Trigonal Fe6ZrGe4 from first principles

The starting structure is a calculated one from the Materials Cloud three-dimensional crystals database, as copied in the data set Massive Atomic Diversity.

r2SCAN: meta-GGA DFT (our DFT code), gave the structure
PBEsol: plane-wave DFT (our DFT code), relaxed for itself

Computing times, on virtual CPUs of a shared AMD EPYC server
Method | k-points | One run
r2SCAN (our DFT code) | 8×8×8 | 1.8 min on 2 CPUs
r2SCAN (VASP) | 8×8×8 | not given
PBEsol (our DFT code) | 8×8×8 | 2.2 min on 1 CPU
r2SCAN+rVV10 (our DFT code) | 8×8×8 | 83 s on 2 CPUs
PBEsol+DMFT (w2dynamics) | 8×8×8 | not given
One run is the wall time to compute the 11-atom cell from scratch, at fixed geometry with those k-points, plus any analysis of its bands, orbitals and charges, which differs between methods. DMFT's k-points and times are for primitive cells, which can have fewer atoms, and one run covers its bands and all the iterations of its loop.

r2SCAN tends to overstate a metal's moments. Bulk Fe6ZrGe4 was computed with parallel spins. At its relaxed geometry under PBEsol, the lower of two antiparallel starts ends about 50 meV per magnetic atom lower, so the moment, gap and stability given are not the ground state's. That test may not hold for r2SCAN, which finds much larger moments.

The crystal is trigonal (R-3m). Its primitive cell in POSCAR format:
Fe6ZrGe4
1.0
2.5432 4.4049 0
-2.5432 4.4049 0
0 -2.9366 6.7646
Fe Ge Zr
6 4 1
Direct
0.5999 0.1103 0.3101
0.4001 0.8897 0.6899
0.5999 0.5999 0.3101
0.4001 0.4001 0.6899
0.1103 0.5999 0.3101
0.8897 0.4001 0.6899
0.1315 0.1315 0.3946
0.8685 0.8685 0.6054
0.333 0.333 0.9991
0.667 0.667 0.0009
0 0 0

Property | Method and value
Formation energy (eV/atom) | r2SCAN gives −0.215, PBEsol gives −0.294
Spin moment per atom (μB) | r2SCAN gives 1.48, PBEsol gives 0.93
Volume per atom (Å³) | r2SCAN gives 13.78, PBEsol gives 12.72
Bulk modulus (GPa) | PBEsol gives 164

It has no band gap in r2SCAN, and the states at the Fermi level are mainly Fe d. Dynamical mean-field theory (PBEsol+DMFT in w2dynamics; U = 6.6 eV and J = 0.82 eV on Fe d) describes the paramagnet at 600 K. Such results depend on U and J. The paramagnet is a metal whose quasiparticles are damped, so its mass enhancement is rough. It has a mass enhancement of 3.8 and unscreened d moments of up to 1.6 μB.

The measured lattice constant a is 5.0763 Å (Vishina et al., 2025), while r2SCAN gives 5.086 Å. The measured lattice constant c is 20.0862 Å (Vishina et al., 2025), while r2SCAN gives 20.294 Å. The measured volume per atom is 13.58 Å³ (Vishina et al., 2025), while r2SCAN gives 13.78 Å³.

At 0 K, PBEsol finds no imaginary vibration at the zone centre.